Relaxed structures: TaNbW4

Films of TaNbW4 with (11-20) faces were cut to different thicknesses. Each has the bulk's composition, and bare surfaces. The in-plane lattice was held at the bulk's, and all atoms relaxed.

TaNbW4 (P-3m1), relaxed in PBEsol:
{"group": "P-3m1", "cell": {"a": 4.504, "c": 5.53}, "sites": [["Nb", "1b", 0, 0, 0.5], ["Ta", "1a", 0, 0, 0], ["W", "2d", "1/3", "2/3", 0.1689], ["W", "2d", "1/3", "2/3", 0.6694]]}

TaNbW4 (P-3m1), relaxed in r2SCAN+D3(BJ):
{"group": "P-3m1", "cell": {"a": 4.51, "c": 5.541}, "sites": [["Nb", "1b", 0, 0, 0.5], ["Ta", "1a", 0, 0, 0], ["W", "2d", "1/3", "2/3", 0.1692], ["W", "2d", "1/3", "2/3", 0.6699]]}

The (11-20) surface of TaNbW4 (P-3m1), 4.5 Å film, relaxed in r2SCAN:
12
Lattice="5.564 0 0 0 7.8416 0 0 0 15.2519" pbc="T T F"
Nb 2.782 3.921 6.422
Ta 0 3.921 6.458
W 1.839 1.265 6.645
W 4.62 1.265 6.629
W 0.944 6.577 6.629
W 3.725 6.576 6.645
W 0.944 2.656 8.623
W 3.725 2.656 8.607
W 1.839 5.186 8.607
W 4.62 5.185 8.623
Ta 0 0 8.794
Nb 2.782 0 8.83

The (11-20) surface of TaNbW4 (P-3m1), 4.5 Å film, relaxed in PBEsol:
12
Lattice="5.5302 0 0 0 7.8006 0 0 0 15.2519" pbc="T T F"
Nb 2.765 3.9 6.447
Ta 0 3.9 6.472
W 4.598 1.261 6.633
W 0.933 6.54 6.633
W 1.831 1.258 6.652
W 3.699 6.543 6.652
W 0.933 2.639 8.619
W 3.699 2.643 8.6
W 1.831 5.158 8.6
W 4.598 5.161 8.619
Ta 0 0 8.78
Nb 2.765 0 8.805

The (11-20) surface of TaNbW4 (P-3m1), 6.8 Å film, relaxed in r2SCAN:
18
Lattice="5.564 0 0 0 7.8416 0 0 0 17.5037" pbc="T T F"
Nb 2.782 3.921 6.406
Ta 0 3.921 6.47
W 1.848 1.304 6.591
W 4.635 1.305 6.575
W 0.929 6.537 6.575
W 3.716 6.538 6.591
Ta 0 0 8.752
Nb 2.782 0 8.752
W 0.959 2.638 8.752
W 3.744 2.63 8.752
W 1.82 5.212 8.752
W 4.605 5.204 8.752
W 1.848 1.304 10.913
W 4.635 1.305 10.928
W 0.929 6.537 10.928
W 3.716 6.538 10.913
Ta 0 3.921 11.034
Nb 2.782 3.921 11.098

The (11-20) surface of TaNbW4 (P-3m1), 6.8 Å film, relaxed in PBEsol:
18
Lattice="5.5302 0 0 0 7.8006 0 0 0 17.5037" pbc="T T F"
Nb 2.765 3.9 6.443
Ta 0 3.9 6.486
W 1.841 1.298 6.604
W 4.608 1.297 6.59
W 0.923 6.503 6.59
W 3.689 6.503 6.604
Ta 0 0 8.752
Nb 2.765 0 8.752
W 0.949 2.625 8.752
W 3.716 2.618 8.752
W 1.814 5.182 8.752
W 4.582 5.176 8.752
W 1.841 1.298 10.899
W 4.608 1.297 10.914
W 0.923 6.503 10.914
W 3.689 6.503 10.899
Ta 0 3.9 11.018
Nb 2.765 3.9 11.061

The (11-20) surface of TaNbW4 (P-3m1), 9.0 Å film, relaxed in r2SCAN:
24
Lattice="5.564 0 0 0 7.8416 0 0 0 19.7556" pbc="T T F"
Nb 2.782 3.921 6.426
Ta 0 3.921 6.479
W 1.842 1.293 6.602
W 4.63 1.295 6.583
W 0.934 6.547 6.583
W 3.722 6.549 6.602
W 0.946 2.623 8.725
W 3.733 2.619 8.721
W 1.832 5.222 8.721
W 4.618 5.218 8.725
Ta 0 0 8.764
Nb 2.782 0 8.77
W 1.832 1.301 11.034
W 4.618 1.298 11.031
Ta 0 3.921 10.992
Nb 2.782 3.921 10.986
W 0.946 6.544 11.031
W 3.733 6.54 11.034
W 0.934 2.626 13.173
W 3.722 2.628 13.153
W 1.842 5.214 13.153
W 4.63 5.216 13.173
Ta 0 0 13.277
Nb 2.782 0 13.329

The (11-20) surface of TaNbW4 (P-3m1), 9.0 Å film, relaxed in PBEsol:
24
Lattice="5.5302 0 0 0 7.8006 0 0 0 19.7556" pbc="T T F"
Ta 0 3.9 6.5
Nb 2.765 3.9 6.459
W 1.835 1.286 6.619
W 4.603 1.288 6.598
W 0.927 6.512 6.598
W 3.695 6.514 6.619
W 0.938 2.609 8.732
W 3.706 2.606 8.729
W 1.824 5.195 8.729
W 4.592 5.191 8.732
Ta 0 0 8.77
Nb 2.765 0 8.775
W 1.824 1.295 11.027
W 4.592 1.291 11.023
Ta 0 3.9 10.986
Nb 2.765 3.9 10.98
W 0.938 6.51 11.023
W 3.706 6.506 11.027
W 3.695 2.614 13.137
W 1.835 5.187 13.137
W 0.927 2.612 13.157
W 4.603 5.189 13.157
Ta 0 0 13.256
Nb 2.765 0 13.297

The (11-20) surface of TaNbW4 (P-3m1), 9.0 Å film, relaxed in r2SCAN+D3(BJ):
24
Lattice="5.5405 0 0 0 7.8118 0 0 0 19.7556" pbc="T T F"
Nb 2.77 3.906 6.423
Ta 0 3.906 6.476
W 1.835 1.288 6.599
W 4.611 1.289 6.579
W 0.93 6.522 6.579
W 3.705 6.524 6.599
W 0.941 2.614 8.726
W 3.716 2.61 8.723
W 1.824 5.202 8.723
W 4.599 5.198 8.726
Ta 0 0 8.764
Nb 2.77 0 8.77
W 1.824 1.296 11.033
W 4.599 1.292 11.03
Ta 0 3.906 10.991
Nb 2.77 3.906 10.985
W 0.941 6.52 11.03
W 3.716 6.516 11.033
W 0.93 2.617 13.177
W 3.705 2.618 13.156
W 1.835 5.194 13.156
W 4.611 5.195 13.177
Ta 0 0 13.279
Nb 2.77 0 13.333
